Computed properties of LiSr2AgAs2 (P-6m2)

LiSr2AgAs2 was modelled from LiSr2AgP2 (P-6m2) by replacing P by As.

How was it computed?
VASP relaxed the cell in r2SCAN, with PBE PAW potentials (Li_sv, As, Sr_sv, Ag), a 520 eV cutoff, Gaussian smearing of 0.02 eV. That geometry also served for the hybrid HSE06 (VASP). A copy was also relaxed with PBEsol (Quantum ESPRESSO) and the machine-learned potential MACE-MPA-0.

Computing times, on virtual CPUs of a shared Intel Xeon server
Method | k-points | One run
r2SCAN (VASP) | 6×6×3 | not given
PBEsol (Quantum ESPRESSO) | 6×6×3 | 2.4 min on 1 CPU
r2SCAN+D4 (VASP) | 6×6×3 | not given
HSEsol (VASP) | 4×4×2 | not given
HSE06 (VASP) | 4×4×2 | not given
MACE-MPA-0 | n/a | under 1 s on 1 CPU
One run is the wall time to compute the 6-atom cell from scratch, at fixed geometry with those k-points, plus any analysis of its bands, orbitals and charges, which differs between methods. Semilocal runs correct the energies, forces and stresses of HSE06 (VASP) for a coarse k-mesh, and a single run's time leaves them out.

The HSE06 k-mesh is coarse, which can put its gap about 0.05 eV off.

What does the calculation predict?
Property | Method and value
Band gap (eV) | r2SCAN gives 0.65, HSE06 gives 0.98, PBEsol gives 0.26
Formation energy (eV/atom) | r2SCAN gives −1.073, PBEsol gives −0.917, MACE-MPA-0 gives −0.907
Volume per atom (Å³) | r2SCAN gives 24.39, PBEsol gives 23.62, MACE-MPA-0 gives 24.60
Bulk modulus (GPa) | PBEsol gives 50, MACE-MPA-0 gives 47
Harmonic-mean electron mass (m_e) | r2SCAN gives 0.069, HSE06 gives 0.084
Harmonic-mean hole mass (m_e) | r2SCAN gives 0.11, HSE06 gives 0.13

In r2SCAN the gap is direct; the valence edge is mainly As p and Ag d; the conduction edge is mainly Ag s and As s.

What is known of its stability?
At 0 K, r2SCAN finds no imaginary vibration at the zone centre.

Where are the atoms?
The crystal is hexagonal (P-6m2). Its primitive cell in fractional coordinates:
a, b, c = 4.516, 4.516, 8.287 Å; α, β, γ = 90°, 90°, 120°
Li 0 0 0
As 0 0 0.5
As 0.6667 0.3333 0
Sr 0.3333 0.6667 0.2485
Sr 0.3333 0.6667 0.7515
Ag 0.6667 0.3333 0.5